Relaxed structures: Zr6CN5

Biaxial strain was applied to Zr6CN5 in the (010) plane. Positive strain is tensile. The atoms and the rest of the lattice relaxed, so that the only stress is the imposed one.

Zr6CN5 (C2/m), +0.5% biaxial strain in the (010) plane, relaxed in PBE (VASP):
{"group": "C2/m", "cell": {"a": 10.372, "b": 4.607, "c": 6.562, "beta": 108.43}, "sites": [["C", "2b", 0, 0.5, 0], ["N", "2d", 0, 0.5, 0.5], ["N", "4i", 0.1661, 0, 0.3349], ["N", "4i", 0.1663, 0, 0.8309], ["Zr", "2a", 0, 0, 0], ["Zr", "2c", 0, 0, 0.5], ["Zr", "4i", 0.1639, 0.5, 0.3305], ["Zr", "4i", 0.1659, 0.5, 0.8351]]}

Zr6CN5 (C2/m), +1% biaxial strain in the (010) plane, relaxed in PBE (VASP):
{"group": "C2/m", "cell": {"a": 10.424, "b": 4.598, "c": 6.594, "beta": 108.43}, "sites": [["C", "2b", 0, 0.5, 0], ["N", "2d", 0, 0.5, 0.5], ["N", "4i", 0.1662, 0, 0.335], ["N", "4i", 0.1663, 0, 0.8308], ["Zr", "2a", 0, 0, 0], ["Zr", "2c", 0, 0, 0.5], ["Zr", "4i", 0.1636, 0.5, 0.3301], ["Zr", "4i", 0.1657, 0.5, 0.8353]]}

Zr6CN5 (C2/m), +1.5% biaxial strain in the (010) plane, relaxed in PBE (VASP):
{"group": "C2/m", "cell": {"a": 10.475, "b": 4.589, "c": 6.627, "beta": 108.43}, "sites": [["C", "2b", 0, 0.5, 0], ["N", "2d", 0, 0.5, 0.5], ["N", "4i", 0.1662, 0, 0.3351], ["N", "4i", 0.1663, 0, 0.8307], ["Zr", "2a", 0, 0, 0], ["Zr", "2c", 0, 0, 0.5], ["Zr", "4i", 0.1634, 0.5, 0.3298], ["Zr", "4i", 0.1656, 0.5, 0.8355]]}

Zr6CN5 (C2/m), +1.5% biaxial strain in the (010) plane, other dimensions held, relaxed in PBE (VASP):
{"group": "C2/m", "cell": {"a": 10.475, "b": 4.616, "c": 6.627, "beta": 108.43}, "sites": [["C", "2b", 0, 0.5, 0], ["N", "2d", 0, 0.5, 0.5], ["N", "4i", 0.1661, 0, 0.335], ["N", "4i", 0.1663, 0, 0.8307], ["Zr", "2a", 0, 0, 0], ["Zr", "2c", 0, 0, 0.5], ["Zr", "4i", 0.1634, 0.5, 0.3299], ["Zr", "4i", 0.1656, 0.5, 0.8354]]}
